Relaxed structures: ZrTaSe2Te2

In ZrTaSe2Te2, a fraction x of the Ta atoms was replaced by Nb. Every composition used one cell of 12 atoms with 2 of these sites, and the atoms and the lattice relaxed.

ZrTaSe2Te2 (C2/m), relaxed in r2SCAN+D3(BJ):
{"group": "C2/m", "cell": {"a": 6.469, "b": 3.735, "c": 12.969, "beta": 90.05}, "sites": [["Se", "4i", 0.1667, 0.5, 0.3769], ["Ta", "2a", 0, 0, 0], ["Te", "4i", 0.1666, 0.5, 0.8628], ["Zr", "2c", 0, 0, 0.5]]}

ZrTaSe2Te2 (C2/m), relaxed in rVV10:
{"group": "C2/m", "cell": {"a": 6.547, "b": 3.78, "c": 13.019, "beta": 90.06}, "sites": [["Se", "4i", 0.1668, 0.5, 0.3751], ["Ta", "2a", 0, 0, 0], ["Te", "4i", 0.1666, 0.5, 0.8605], ["Zr", "2c", 0, 0, 0.5]]}

Zr2TaNbSe4Te4 (C2/m), relaxed in rVV10:
{"group": "C2/m", "cell": {"a": 26.87, "b": 3.778, "c": 6.545, "beta": 104.06}, "sites": [["Nb", "2a", 0, 0, 0], ["Se", "4i", 0.1876, 0.5, 0.0207], ["Se", "4i", 0.1877, 0, 0.5209], ["Ta", "2d", 0, 0.5, 0.5], ["Te", "4i", 0.0698, 0, 0.7353], ["Te", "4i", 0.07, 0.5, 0.2379], ["Zr", "4i", 0.25, 0, 0.25]]}

ZrNbSe2Te2 (C2/m), relaxed in r2SCAN+D3(BJ):
{"group": "C2/m", "cell": {"a": 6.461, "b": 3.731, "c": 12.983, "beta": 90.03}, "sites": [["Nb", "2a", 0, 0, 0], ["Se", "4i", 0.1667, 0.5, 0.377], ["Te", "4i", 0.1666, 0.5, 0.8616], ["Zr", "2c", 0, 0, 0.5]]}

ZrNbSe2Te2 (C2/m), relaxed in rVV10:
{"group": "C2/m", "cell": {"a": 6.537, "b": 3.775, "c": 13.043, "beta": 90.02}, "sites": [["Nb", "2a", 0, 0, 0], ["Se", "4i", 0.1668, 0.5, 0.3752], ["Te", "4i", 0.1666, 0.5, 0.8596], ["Zr", "2c", 0, 0, 0.5]]}
